Computed properties of SrCa2Al2As4 (C2/m)

SrCa2Al2As4 was modelled from Sr3In2As4 (C2/m) by replacing 66.7% of the Sr by Ca in an ordered pattern, then replacing In by Al.

The DFT code relaxed the cell in r2SCAN, with the DFT code's soft PAW datasets, plane waves to 500 eV, Gaussian smearing of 0.1 eV. A copy was also relaxed with the hybrid HSE06 and PBEsol.

Computing times, on virtual CPUs of a shared AMD EPYC server
Method | k-points | One run
r2SCAN | 8×8×8 | 1.8 min on 2 CPUs
PBEsol | 8×8×8 | 2.4 min on 1 CPU
r2SCAN (second run) | 8×8×8 | 96 s on 2 CPUs
HSE06 | 8×8×8 | 48 s on 16 CPUs
HISS | 8×8×8 | 53 s on 16 CPUs
One run is the wall time to compute the 9-atom cell from scratch, at fixed geometry with those k-points, plus any analysis of its bands, orbitals and charges, which differs between methods.

The crystal is monoclinic (C2/m). Its primitive cell in JSON:
{"lattice_angstrom": [[0.0, -4.1483, 0.0], [-7.0365, 2.0742, -0.0419], [-0.1632, 2.0742, -8.1671]], "species": ["As", "As", "As", "As", "Sr", "Ca", "Ca", "Al", "Al"], "fractional": [[0.9021, 0.168, 0.6362], [0.0979, 0.832, 0.3638], [0.7065, 0.2846, 0.1284], [0.2935, 0.7154, 0.8716], [0.0, 0.0, 0.0], [0.618, 0.446, 0.79], [0.382, 0.554, 0.21], [0.7033, 0.0548, 0.3519], [0.2967, 0.9452, 0.6481]]}

At 0 K, r2SCAN finds no imaginary vibration at the zone centre.

Property | r2SCAN | HSE06 | PBEsol
Band gap (eV) | 0.64 | 0.92 | 0.20
Formation energy (eV/atom) | −1.091 | −1.030 | −0.893
Volume per atom (Å³) | 26.49 | 26.61 | 25.62
Harmonic-mean electron mass (m_e) | 0.338 | 0.323 | n/a
Highest TO phonon at Γ (cm⁻¹) | 378 | n/a | 370

In r2SCAN the gap is indirect; the valence edge is mainly As p. The hybrid HISS in a DFT program disagrees on the band gap, giving 1.17 eV.